Relaxed structures: Ga4NP2As

In Ga4NP2As, a fraction x of the P atoms was replaced by Sb. Every composition used one cell of 8 atoms with 2 of these sites, and the atoms and the lattice relaxed.

Ga4NP2As (I-42m), relaxed in r2SCAN (our DFT code):
{"group": "I-42m", "cell": {"a": 5.281, "c": 10.392}, "sites": [["As", "2a", 0, 0, 0], ["Ga", "8i", 0.2133, 0.2133, 0.3836], ["N", "2b", 0, 0, 0.5], ["P", "4d", 0, 0.5, 0.25]]}

Ga4NP2As (I-42m), relaxed in MS-B86bl (VASP):
{"group": "I-42m", "cell": {"a": 5.313, "c": 10.464}, "sites": [["As", "2a", 0, 0, 0], ["Ga", "8i", 0.213, 0.213, 0.3837], ["N", "2b", 0, 0, 0.5], ["P", "4d", 0, 0.5, 0.25]]}

Ga4NP2As (I-42m), relaxed in r2SCANh (our DFT code):
{"group": "I-42m", "cell": {"a": 5.27, "c": 10.373}, "sites": [["As", "2a", 0, 0, 0], ["Ga", "8i", 0.2132, 0.2132, 0.3838], ["N", "2b", 0, 0, 0.5], ["P", "4d", 0, 0.5, 0.25]]}

Ga4NSbPAs (I-4), relaxed in r2SCAN (our DFT code):
{"group": "I-4", "cell": {"a": 5.46, "c": 10.701}, "sites": [["As", "2a", 0, 0, 0], ["Ga", "8g", 0.1935, 0.7724, 0.6102], ["N", "2b", 0, 0, 0.5], ["P", "2d", 0, 0.5, 0.75], ["Sb", "2c", 0, 0.5, 0.25]]}

Ga4NSbPAs (I-4), relaxed in PBEsol (our DFT code):
{"group": "I-4", "cell": {"a": 5.452, "c": 10.655}, "sites": [["As", "2a", 0, 0, 0], ["Ga", "8g", 0.1926, 0.7722, 0.61], ["N", "2b", 0, 0, 0.5], ["P", "2d", 0, 0.5, 0.75], ["Sb", "2c", 0, 0.5, 0.25]]}

Ga4NSbPAs (I-4), relaxed in MS-B86bl (VASP):
{"group": "I-4", "cell": {"a": 5.49, "c": 10.75}, "sites": [["As", "2a", 0, 0, 0], ["Ga", "8g", 0.193, 0.7727, 0.61], ["N", "2b", 0, 0, 0.5], ["P", "2d", 0, 0.5, 0.75], ["Sb", "2c", 0, 0.5, 0.25]]}

Ga4NSbPAs (I-4), relaxed in r2SCANh (our DFT code):
{"group": "I-4", "cell": {"a": 5.446, "c": 10.681}, "sites": [["As", "2a", 0, 0, 0], ["Ga", "8g", 0.1936, 0.7726, 0.6101], ["N", "2b", 0, 0, 0.5], ["P", "2d", 0, 0.5, 0.75], ["Sb", "2c", 0, 0.5, 0.25]]}

Ga4NSbPAs (I-4), relaxed in HSE06 (our DFT code):
{"group": "I-4", "cell": {"a": 5.464, "c": 10.709}, "sites": [["As", "2a", 0, 0, 0], ["Ga", "8g", 0.1932, 0.7729, 0.61], ["N", "2b", 0, 0, 0.5], ["P", "2d", 0, 0.5, 0.75], ["Sb", "2c", 0, 0.5, 0.25]]}

Ga4NSb2As (I-42m), relaxed in r2SCAN (our DFT code):
{"group": "I-42m", "cell": {"a": 5.637, "c": 11.084}, "sites": [["As", "2a", 0, 0, 0], ["Ga", "8i", 0.208, 0.208, 0.3964], ["N", "2b", 0, 0, 0.5], ["Sb", "4d", 0, 0.5, 0.25]]}

Ga4NSb2As (I-42m), relaxed in PBEsol (our DFT code):
{"group": "I-42m", "cell": {"a": 5.625, "c": 11.037}, "sites": [["As", "2a", 0, 0, 0], ["Ga", "8i", 0.2079, 0.2079, 0.3968], ["N", "2b", 0, 0, 0.5], ["Sb", "4d", 0, 0.5, 0.25]]}

Ga4NSb2As (I-42m), relaxed in MS-B86bl (VASP):
{"group": "I-42m", "cell": {"a": 5.685, "c": 11.106}, "sites": [["As", "2a", 0, 0, 0], ["Ga", "8i", 0.2077, 0.2077, 0.3967], ["N", "2b", 0, 0, 0.5], ["Sb", "4d", 0, 0.5, 0.25]]}

Ga4NSb2As (I-42m), relaxed in HSE06 (VASP):
{"group": "I-42m", "cell": {"a": 5.631, "c": 11.111}, "sites": [["As", "2a", 0, 0, 0], ["Ga", "8i", 0.208, 0.208, 0.3967], ["N", "2b", 0, 0, 0.5], ["Sb", "4d", 0, 0.5, 0.25]]}
